Trigonal Ti2Ru3Ni from first principles

Ti2Ru3Ni was derived from Sc2Ru3Ni (R-3m) by replacing Sc by Ti.

Structure relaxed by r2SCAN in our DFT code. Relaxed separately: PBEsol (our DFT code).

Computing times, on virtual CPUs of a shared AMD EPYC server
Method | k-points | One run
r2SCAN (our DFT code) | 9×9×9 | 30 s on 1 CPU
PBEsol (our DFT code) | 9×9×9 | 31 s on 1 CPU
LAK (VASP) | 9×9×9 | not given
HSE06 (our DFT code) | 7×7×7 | 46 s on 4 CPUs
One run is the wall time to compute the 6-atom cell from scratch, at fixed geometry with those k-points, plus any analysis of its bands, orbitals and charges, which differs between methods.

A machine-learned potential finds that this structure, once disturbed, distorts and gains at least 18 meV per atom. The properties listed below are for a state with no moment on Ni. The plasma energy is the unscreened one, from the bands' slopes on the Fermi surface, which was sampled on a fine grid of its own, and not on the k-mesh. It is not the plasmon's energy, which is shifted by transitions between bands. Among metals that have been measured, Drude fits to optical data mostly come within 10% of such values for simple and noble metals. They are up to about 40% lower for transition metals and their compounds, and lower still for strongly correlated ones. The mean over directions is a root mean square. The product ρλ of resistivity and mean free path follows from the Fermi surface alone, which was sampled on a fine grid of its own, and not on the k-mesh. It assumes one mean free path λ for all electrons, and gives neither ρ nor λ by itself. The smaller it is, the less resistivity a thin film's or wire's surfaces add. As a guide to real films it is rough: among metals that have been measured, fits to resistivity against thickness match it for some, and are larger for most, at times tenfold. The mean over directions is a harmonic one.

data_Ti2Ru3Ni
_symmetry_space_group_name_H-M 'R-3m'
_symmetry_Int_Tables_number 166
_cell_length_a 5.02
_cell_length_b 5.02
_cell_length_c 11.856
_cell_angle_alpha 90
_cell_angle_beta 90
_cell_angle_gamma 120
loop_
_atom_site_label
_atom_site_fract_x
_atom_site_fract_y
_atom_site_fract_z
Ti1 0 0 0.375
Ni1 0 0 0
Ru1 0 0.5 0.5

At 0 K, PBEsol finds it unstable, with imaginary vibration at the zone centre (down to 85i cm⁻¹).

Property | Method and value
Formation energy (eV/atom) | r2SCAN gives −0.244, PBEsol gives −0.220
Volume per atom (Å³) | r2SCAN gives 14.37, PBEsol gives 14.16
Drude plasma energy (mean over directions), in eV | r2SCAN gives 3.35, PBEsol gives 3.38
Resistivity times mean free path, ρλ (mean over directions), in 10⁻¹⁶ Ω m² | r2SCAN gives 9.9, PBEsol gives 9.5

It has no band gap in r2SCAN, and the states at the Fermi level are mainly Ru d and Ti d. It has none in HSE06 either.